Relaxed structures: FeB

Films of FeB with (110) faces were cut to different thicknesses. Each has the bulk's composition, and bare surfaces. The in-plane lattice was held at the bulk's, and all atoms relaxed.

The (110) surface of FeB (I41/amd), 4.1 Å film, spin-polarized, relaxed in PBEsol (Quantum ESPRESSO):
16
Lattice="4.1036 0 0 -2.0518 7.3974 0 0 0 16.0761" pbc="T T F"
B -0.035 2.441 6.59
B 2.087 4.956 6.59
Fe 2.035 2.929 6.787
Fe 0.016 4.468 6.787
B 1.016 1.193 7.157
B 1.036 6.205 7.157
Fe 3.07 0.83 7.494
Fe -1.018 6.568 7.494
Fe 0.008 2.869 8.582
Fe 2.044 4.529 8.582
B 2.062 2.506 8.919
B -0.01 4.892 8.919
Fe 1.042 0.77 9.289
Fe 1.009 6.628 9.289
B 3.113 1.257 9.486
B -1.061 6.14 9.486

The (110) surface of FeB (I41/amd), 5.1 Å film, spin-polarized, relaxed in PBEsol (Quantum ESPRESSO):
20
Lattice="4.1036 0 0 -2.0518 7.3974 0 0 0 17.1015" pbc="T T F"
B -0.028 2.391 6.515
B 2.079 5.007 6.515
Fe 2.041 2.93 6.639
Fe 0.011 4.467 6.639
B 1.031 1.255 7.355
B 1.021 6.143 7.355
Fe 3.117 0.839 7.604
Fe -1.065 6.559 7.604
B 2.052 2.307 8.551
Fe 0 2.942 8.551
Fe 2.052 4.455 8.551
B 0 5.091 8.551
Fe 0.986 0.839 9.498
Fe 1.065 6.559 9.498
B 3.073 1.255 9.746
B -1.021 6.143 9.746
Fe 2.063 2.93 10.462
Fe -0.011 4.467 10.462
B 0.028 2.391 10.587
B 2.024 5.007 10.587

The (110) surface of FeB (I41/amd), 6.2 Å film, spin-polarized, relaxed in PBEsol (Quantum ESPRESSO):
24
Lattice="4.1036 0 0 -2.0518 7.3974 0 0 0 18.1268" pbc="T T F"
B -0.038 2.407 6.557
B 2.09 4.99 6.557
Fe 2.036 2.941 6.663
Fe 0.016 4.457 6.663
B 1.03 1.245 7.306
B 1.022 6.152 7.306
Fe 3.098 0.843 7.578
Fe -1.046 6.554 7.578
B 2.027 2.353 8.567
Fe 0.017 2.928 8.637
Fe 2.035 4.47 8.637
B 0.025 5.045 8.567
Fe 1.009 0.771 9.489
Fe 1.043 6.627 9.489
B 3.103 1.346 9.56
B -1.051 6.051 9.56
Fe 2.032 2.856 10.549
Fe 0.02 4.542 10.549
B -0.004 2.453 10.821
B 2.056 4.944 10.821
Fe 3.094 0.758 11.464
Fe -1.042 6.639 11.464
B 1.064 1.292 11.57
B 0.988 6.106 11.57
